Trigonal PdRuF6 from first principles

PdRuF6 was built from NiRhF6 (P312) by replacing Rh by Ru, then replacing Ni by Pd.

How was it computed?
The geometry is from r2SCAN (VASP, 520 eV cutoff) under symmetry constraints. Values from PBEsol (GPAW) and the machine-learned potential MACE-MPA-0 follow a separate relaxation.

Computing times, on virtual CPUs of a shared Intel Xeon server
Method | k-points | One run
r2SCAN (VASP) | 9×9×8 | not given
r2SCAN (GPAW) | 9×9×8 | 7.8 min on 8 CPUs
PBEsol (GPAW) | 9×9×8 | 2.5 min on 8 CPUs
HSE06 (VASP) | 5×5×4 | not given
MACE-MPA-0 | n/a | under 1 s on 1 CPU
One run is the wall time to compute the 8-atom cell from scratch, at fixed geometry with those k-points, plus any analysis of its bands, orbitals and charges, which differs between methods.

r2SCAN tends to overstate a metal's moments. The density of states is a broadened average over interpolated bands, and can be 20% or more from the value at the Fermi level itself. The spins were started parallel, and another order may lie lower.

What does the calculation predict?
Property | Method and value
Formation energy (eV/atom) | r2SCAN gives −1.762, PBEsol gives −1.455
Spin moment per atom (μB) | r2SCAN gives 0.00, PBEsol gives 0.06
Volume per atom (Å³) | r2SCAN gives 12.65, PBEsol gives 12.48, MACE-MPA-0 gives 13.89
Bulk modulus (GPa) | MACE-MPA-0 gives 42
Density of states at E_F (states/eV per atom) | r2SCAN gives 0.51, PBEsol gives 0.82

It has no band gap in r2SCAN, and the states at the Fermi level are mainly Ru d. PBEsol+DMFT in the program w2dynamics has no result, as its self-consistent loop didn't settle.

What is known of its stability?
At 0 K, MACE-MPA-0 finds no imaginary vibration in a supercell of 64 atoms.

Where are the atoms?
The crystal is trigonal, P312 (No. 149), with a = 4.943 Å, c = 4.784 Å. Its sites are F 6l (0.0093, 0.3578, 0.263); Pd 1a (0, 0, 0); Ru 1d (1/3, 2/3, 1/2).